Relaxed structures: SiO2

Biaxial strain was applied to SiO2 in the (11-20) plane. Positive strain is tensile. The atoms and the rest of the lattice relaxed, so that the only stress is the imposed one.

SiO2 (P6222), -0.8% biaxial strain in the (11-20) plane, relaxed in PBE (VASP):
{"group": "C222", "cell": {"a": 5.149, "b": 8.775, "c": 5.543}, "sites": [["O", "4g", 0, 0.208, 0], ["O", "8l", 0.1882, 0.3967, 0.6673], ["Si", "2c", 0, 0.5, 0.5], ["Si", "4k", 0.25, 0.25, 0.8349]]}

SiO2 (P6222), +0.8% biaxial strain in the (11-20) plane, relaxed in PBE (VASP):
{"group": "C222", "cell": {"a": 5.066, "b": 8.917, "c": 5.633}, "sites": [["O", "4g", 0, 0.2084, 0], ["O", "8l", 0.187, 0.3951, 0.6661], ["Si", "2c", 0, 0.5, 0.5], ["Si", "4k", 0.25, 0.25, 0.8319]]}

SiO2 (P6222), +1.6% biaxial strain in the (11-20) plane, relaxed in PBE (VASP):
{"group": "C222", "cell": {"a": 5.025, "b": 8.988, "c": 5.677}, "sites": [["O", "4g", 0, 0.2085, 0], ["O", "8l", 0.1862, 0.3943, 0.6657], ["Si", "2c", 0, 0.5, 0.5], ["Si", "4k", 0.25, 0.25, 0.8306]]}

SiO2 (P6222), +1.6% biaxial strain in the (11-20) plane, other dimensions held, relaxed in PBE (VASP):
{"group": "C222", "cell": {"a": 5.107, "b": 8.988, "c": 5.677}, "sites": [["O", "4g", 0, 0.2103, 0], ["O", "8l", 0.1841, 0.3942, 0.6662], ["Si", "2c", 0, 0.5, 0.5], ["Si", "4k", 0.25, 0.25, 0.832]]}
